Trigonal Y2CuAgO4 from first principles

Y2CuAgO4 was modelled from YCuO2 (P63/mmc) by making a 2 + 2 superlattice of Cu and Ag (0001) planes.

How was it computed?
We optimised the atoms and lattice with plane-wave HSE06 in VASP, keeping the symmetry. For comparison we relaxed it with r2SCAN (VASP) and the machine-learned potential MACE-MPA-0.

Computing times, on virtual CPUs of a shared Intel Xeon server
Method | k-points | One run
HSE06 (VASP) | 4×4×1 | 12 min on 16 CPUs
r2SCAN (VASP) | 8×8×1 | 4.7 min on 4 CPUs
DD-r2SCANH (VASP) | 5×5×1 | 11 min on 16 CPUs
HSE06+BSE (VASP) | 8×8×1 | 22 min on 16 CPUs
MACE-MPA-0 | n/a | under 1 s on 1 CPU
One run is the wall time to compute the 16-atom cell from scratch, at fixed geometry with those k-points, plus any analysis of its bands, orbitals and charges, which differs between methods. One run of DD-r2SCANH (VASP) leaves out the run for its permittivity. Semilocal runs correct the energies, forces and stresses of HSE06 (VASP) for a coarse k-mesh, and a single run's time leaves them out. The time of a method with +BSE in its name includes its semilocal bands and screening, but not the run whose gap it borrows.

The HSE06 k-mesh is coarse, which can put its gap about 0.05 eV off.

What does the calculation predict?
Property | Method and value
Band gap (eV) | HSE06 gives 3.31, r2SCAN gives 2.29
Formation energy (eV/atom) | HSE06 gives −2.511, r2SCAN gives −2.589, MACE-MPA-0 gives −2.455
Volume per atom (Å³) | HSE06 gives 15.91, r2SCAN gives 15.91, MACE-MPA-0 gives 16.55
Bulk modulus (GPa) | MACE-MPA-0 gives 105
Harmonic-mean electron mass (m_e) | r2SCAN gives 1.191

Excitons were added by the Bethe-Salpeter equation (HSE06+BSE, in VASP), on r2SCAN bands moved rigidly to the gap of HSE06. The equation's k-mesh and limited bands can put its refractive index 5% off, or 10% near the absorption edge. HSE06's gap is often 1 to 3 eV too narrow in a wide-gap crystal, and about 1 eV in a thin film, which puts the excitons too low by as much, and an index up to 15% too high. In HSE06+BSE, the mean refractive index at 589 nm is 2.30.

What is known of its stability?
At 0 K, MACE-MPA-0 finds no imaginary vibration in a supercell of 64 atoms.

Where are the atoms?
The crystal is trigonal (P-3m1). Its primitive cell in POSCAR format:
Y2CuAgO4
1.0
3.5133 0 0
-1.7566 3.0426 0
0 0 23.8148
O Ag Cu Y
8 2 2 4
Direct
0.6667 0.3333 0.0335
0.6667 0.3333 0.5534
0.3333 0.6667 0.4665
0.3333 0.6667 0.9466
0.3333 0.6667 0.2935
0.3333 0.6667 0.7933
0.6667 0.3333 0.2065
0.6667 0.3333 0.7067
0.6667 0.3333 0.12
0.3333 0.6667 0.38
0.6667 0.3333 0.63
0.3333 0.6667 0.87
0 0 0.99
0 0 0.51
0 0 0.25
0 0 0.75

Y has 6 O at 2.28 Å.